Computed properties of In4Al3P3As4 (R3m)

The starting structure is that of InAs (F-43m), with 3/7 of the As replaced by P and 3/7 of the In replaced by Al in one ordered arrangement.

The geometry is from PBEsol (VASP, 450 eV cutoff) under symmetry constraints. Single-point runs followed with r2SCAN (VASP). Values from the machine-learned potential PET-OMat-S follow a separate relaxation.

Computing times, on virtual CPUs of a shared server
Method | k-points | One run
PBEsol (VASP) | 7×7×7 | 2.7 min on 8 CPUs
r2SCAN (VASP) | 7×7×7 | 25 min on 6 CPUs
PET-OMat-S | n/a | under 1 s on 1 CPU
One run is the wall time to compute the 14-atom cell from scratch, at fixed geometry with those k-points, plus any analysis of its bands, orbitals and charges, which differs between methods.

The formation energy's elemental references include orthorhombic P.

The crystal is trigonal (R3m). Its primitive cell in POSCAR format:
In4Al3P3As4
1.0
2.0585 -3.5654 0
2.0585 3.5654 0
-2.0585 1.1885 23.5402
Al P As In
3 3 4 4
Direct
0.7774 0.8887 0.6661
0.3576 0.1788 0.5364
0.5033 0.7516 0.2549
0.7101 0.8551 0.5652
0.2909 0.1454 0.4363
0.4365 0.7182 0.1547
0.0042 0.0021 0.0063
0.5686 0.2843 0.8529
0.1325 0.5662 0.6987
0.8581 0.4291 0.2872
0.6427 0.3213 0.964
0.207 0.6035 0.8105
0.9328 0.4664 0.3991
0.0784 0.0392 0.1176

At 0 K, PET-OMat-S finds no imaginary vibration in a supercell of 56 atoms.

Property | PBEsol | PET-OMat-S | r2SCAN
Band gap (eV) | 0.44 | n/a | 0.98
Formation energy (eV/atom) | −0.302 | −0.340 | n/a
Volume per atom (Å³) | 24.68 | 25.56 | n/a
Bulk modulus (GPa) | n/a | 60 | n/a
Harmonic-mean electron mass (m_e) | 0.056 | n/a | 0.095
Harmonic-mean hole mass (m_e) | 0.15 | n/a | 0.23

In PBEsol the gap is direct; the valence edge is mainly As p.